Computed properties of In2Ga2AlAs5 (R3m)

The starting structure is that of GaAs (F-43m), with 1/5 of the Ga replaced by Al and 2/5 of the Ga replaced by In in one ordered arrangement.

We optimised the atoms and lattice with plane-wave PBE, keeping the symmetry. We then ran the hybrid HSEsol and r2SCAN on the result. For comparison we relaxed it with the machine-learned potential PET-MAD-S 1.6.

Computing times, on virtual CPUs of a shared Intel Xeon (Granite Rapids) server
Method | k-points | One run
PBE | 7×7×7 | 1.7 min on 2 CPUs
r2SCAN | 7×7×7 | 4.3 min on 1 CPU
HSEsol | 4×4×4 | 4.2 min on 4 CPUs
PET-MAD-S 1.6 | n/a | under 1 s on 1 CPU
One run is the wall time to compute the 10-atom cell from scratch, at fixed geometry with those k-points, plus any analysis of its bands, orbitals and charges, which differs between methods.

The crystal is trigonal (R3m). Its primitive cell in POSCAR format:
In2Ga2AlAs5
1.0
-2.0917 3.623 0
2.0917 3.623 0
-2.0917 -1.2077 -17.135
Al Ga As In
1 2 5 2
Direct
0.997 0.006 0.009
0.203 0.5939 0.3909
0.6002 0.7996 0.1994
0.0451 0.9099 0.8648
0.4496 0.1009 0.6513
0.8544 0.2912 0.4368
0.2515 0.497 0.2454
0.6489 0.7023 0.0534
0.3979 0.2042 0.8063
0.8024 0.3952 0.5927

Al has 4 As at 2.47 to 2.53 Å; In has 4 As at 2.62 to 2.67 Å; Ga has 4 As at 2.49 to 2.54 Å.

Property | Method and value
Band gap (eV) | PBE gives 0.00, HSEsol gives 0.49, r2SCAN gives 0.25
Formation energy (eV/atom) | PBE gives −0.306, PET-MAD-S 1.6 gives −0.427
Volume per atom (Å³) | PBE gives 25.97, PET-MAD-S 1.6 gives 25.05
Bulk modulus (GPa) | PET-MAD-S 1.6 gives 61
Highest TO phonon at Γ (cm⁻¹) | PBE gives 351, PET-MAD-S 1.6 gives 370

It has no band gap in PBE.

At 0 K, PBE finds no imaginary vibration at the zone centre.